Relaxed structures: CdSe

In CdSe, one Se atom in 16 was replaced by P or Te. All runs used one cell of 32 atoms, in which the atoms and the lattice relaxed.

CdSe (F-43m), relaxed in LDA (GPAW):
{"group": "F-43m", "cell": {"a": 5.998}, "sites": [["Cd", "4a", 0, 0, 0], ["Se", "4c", 0.25, 0.25, 0.25]]}

P substituting for Se in CdSe (F-43m), 1 in 16, relaxed in LDA (GPAW):
{"group": "I-43m", "cell": {"a": 11.959}, "sites": [["Cd", "8c", 0.1182, 0.1182, 0.8818], ["Cd", "24g", 0.125, 0.125, 0.3735], ["P", "2a", 0, 0, 0], ["Se", "6b", 0, 0, 0.5], ["Se", "24g", 0.0019, 0.2494, 0.7506]]}

Te substituting for Se in CdSe (F-43m), 1 in 16, relaxed in LDA (GPAW):
{"group": "I-43m", "cell": {"a": 12.043}, "sites": [["Cd", "8c", 0.131, 0.131, 0.869], ["Cd", "24g", 0.1238, 0.1238, 0.3744], ["Se", "6b", 0, 0, 0.5], ["Se", "24g", 0.0001, 0.252, 0.252], ["Te", "2a", 0, 0, 0]]}
